Ac2Lu4O8IBr (I4/mmm)

Ac2Lu4O8IBr was modelled from AcLa2O4I (P4/mmm) by replacing 50% of the I by Br in an ordered pattern, then replacing La by Lu.

How was it computed?
The geometry is from r2SCAN (VASP, 520 eV cutoff) under symmetry constraints. Single-point runs followed with the hybrid HSE06 (VASP). Values from PBEsol (VASP) follow a separate relaxation.

Computing times, on virtual CPUs of a shared Intel Xeon server
Method | k-points | One run
r2SCAN (VASP) | 4×4×4 | 3.1 min on 16 CPUs
PBEsol (VASP) | 4×4×4 | 3.3 min on 8 CPUs
r2SCAN+rVV10 (VASP) | 4×4×4 | 8.7 min on 8 CPUs
TASK (VASP) | 4×4×4 | 19 min on 8 CPUs
HSE06 (VASP) | 2×2×2 | 6.9 min on 16 CPUs
One run is the wall time to compute the 16-atom cell from scratch, at fixed geometry with those k-points, plus any analysis of its bands, orbitals and charges, which differs between methods.

A machine-learned potential finds that this structure, once disturbed, distorts and gains at least 48 meV per atom. Spin-orbit coupling is left out of the properties listed below, though the crystal holds Ac and I. The formation energy's elemental references include the Br2 molecule and the I2 molecule.

Where are the atoms?
data_Ac2Lu4O8IBr
_symmetry_space_group_name_H-M 'I4/mmm'
_symmetry_Int_Tables_number 139
_cell_length_a 5.657
_cell_length_b 5.657
_cell_length_c 18.894
_cell_angle_alpha 90
_cell_angle_beta 90
_cell_angle_gamma 90
loop_
_atom_site_label
_atom_site_fract_x
_atom_site_fract_y
_atom_site_fract_z
O1 0.25 0.25 0.1649
Br1 0 0 0.5
I1 0 0 0
Lu1 0 0.5 0.121
Ac1 0 0 0.2501

What is known of its stability?
At 0 K, the machine-learned potential MACE-MPA-0+D3(BJ) finds it unstable against strain.

What does the calculation predict?
Property | Method and value
Band gap (eV) | r2SCAN gives 2.11, HSE06 gives 2.89, PBEsol gives 1.43
Formation energy (eV/atom) | r2SCAN gives −3.380, PBEsol gives −3.155
Volume per atom (Å³) | r2SCAN gives 18.89, PBEsol gives 18.28
Harmonic-mean electron mass (m_e) | r2SCAN gives 0.339, PBEsol gives 0.296

In r2SCAN the gap is indirect; the valence edge is mainly O p; the conduction edge is mainly Lu s and Lu d.